Relaxed structures: TaAl3

Hydrostatic pressure was applied to TaAl3. The atoms and the lattice relaxed at each pressure.

TaAl3 (I4/mmm), relaxed in PBEsol (Quantum ESPRESSO):
{"group": "I4/mmm", "cell": {"a": 3.826, "c": 8.498}, "sites": [["Al", "2b", 0, 0, 0.5], ["Al", "4d", 0, 0.5, 0.25], ["Ta", "2a", 0, 0, 0]]}

TaAl3 (I4/mmm), relaxed in SCAN (GPAW):
{"group": "I4/mmm", "cell": {"a": 3.825, "c": 8.484}, "sites": [["Al", "2b", 0, 0, 0.5], ["Al", "4d", 0, 0.5, 0.25], ["Ta", "2a", 0, 0, 0]]}

TaAl3 (I4/mmm), relaxed in vdW-DF-C09 (SIESTA):
{"group": "I4/mmm", "cell": {"a": 3.845, "c": 8.534}, "sites": [["Al", "2b", 0, 0, 0.5], ["Al", "4d", 0, 0.5, 0.25], ["Ta", "2a", 0, 0, 0]]}

TaAl3 (I4/mmm), at 4 GPa, relaxed in PBEsol (Quantum ESPRESSO):
{"group": "I4/mmm", "cell": {"a": 3.793, "c": 8.418}, "sites": [["Al", "2b", 0, 0, 0.5], ["Al", "4d", 0, 0.5, 0.25], ["Ta", "2a", 0, 0, 0]]}

TaAl3 (I4/mmm), at 4 GPa, relaxed in PBE (ABINIT):
{"group": "I4/mmm", "cell": {"a": 3.821, "c": 8.479}, "sites": [["Al", "2b", 0, 0, 0.5], ["Al", "4d", 0, 0.5, 0.25], ["Ta", "2a", 0, 0, 0]]}

TaAl3 (I4/mmm), at 4 GPa, relaxed in SCAN (GPAW):
{"group": "I4/mmm", "cell": {"a": 3.791, "c": 8.404}, "sites": [["Al", "2b", 0, 0, 0.5], ["Al", "4d", 0, 0.5, 0.25], ["Ta", "2a", 0, 0, 0]]}

TaAl3 (I4/mmm), at 4 GPa, relaxed in vdW-DF-C09 (SIESTA):
{"group": "I4/mmm", "cell": {"a": 3.81, "c": 8.452}, "sites": [["Al", "2b", 0, 0, 0.5], ["Al", "4d", 0, 0.5, 0.25], ["Ta", "2a", 0, 0, 0]]}

TaAl3 (I4/mmm), at 8 GPa, relaxed in PBEsol (Quantum ESPRESSO):
{"group": "I4/mmm", "cell": {"a": 3.762, "c": 8.346}, "sites": [["Al", "2b", 0, 0, 0.5], ["Al", "4d", 0, 0.5, 0.25], ["Ta", "2a", 0, 0, 0]]}

TaAl3 (I4/mmm), at 8 GPa, relaxed in PBE (ABINIT):
{"group": "I4/mmm", "cell": {"a": 3.789, "c": 8.404}, "sites": [["Al", "2b", 0, 0, 0.5], ["Al", "4d", 0, 0.5, 0.25], ["Ta", "2a", 0, 0, 0]]}

TaAl3 (I4/mmm), at 8 GPa, relaxed in SCAN (GPAW):
{"group": "I4/mmm", "cell": {"a": 3.761, "c": 8.332}, "sites": [["Al", "2b", 0, 0, 0.5], ["Al", "4d", 0, 0.5, 0.25], ["Ta", "2a", 0, 0, 0]]}

TaAl3 (I4/mmm), at 8 GPa, relaxed in vdW-DF-C09 (SIESTA):
{"group": "I4/mmm", "cell": {"a": 3.779, "c": 8.377}, "sites": [["Al", "2b", 0, 0, 0.5], ["Al", "4d", 0, 0.5, 0.25], ["Ta", "2a", 0, 0, 0]]}

TaAl3 (I4/mmm), at 16 GPa, relaxed in PBEsol (Quantum ESPRESSO):
{"group": "I4/mmm", "cell": {"a": 3.709, "c": 8.224}, "sites": [["Al", "2b", 0, 0, 0.5], ["Al", "4d", 0, 0.5, 0.25], ["Ta", "2a", 0, 0, 0]]}

TaAl3 (I4/mmm), at 16 GPa, relaxed in PBE (ABINIT):
{"group": "I4/mmm", "cell": {"a": 3.733, "c": 8.275}, "sites": [["Al", "2b", 0, 0, 0.5], ["Al", "4d", 0, 0.5, 0.25], ["Ta", "2a", 0, 0, 0]]}

TaAl3 (I4/mmm), at 16 GPa, relaxed in SCAN (GPAW):
{"group": "I4/mmm", "cell": {"a": 3.709, "c": 8.207}, "sites": [["Al", "2b", 0, 0, 0.5], ["Al", "4d", 0, 0.5, 0.25], ["Ta", "2a", 0, 0, 0]]}

TaAl3 (I4/mmm), at 16 GPa, relaxed in vdW-DF-C09 (SIESTA):
{"group": "I4/mmm", "cell": {"a": 3.725, "c": 8.252}, "sites": [["Al", "2b", 0, 0, 0.5], ["Al", "4d", 0, 0.5, 0.25], ["Ta", "2a", 0, 0, 0]]}
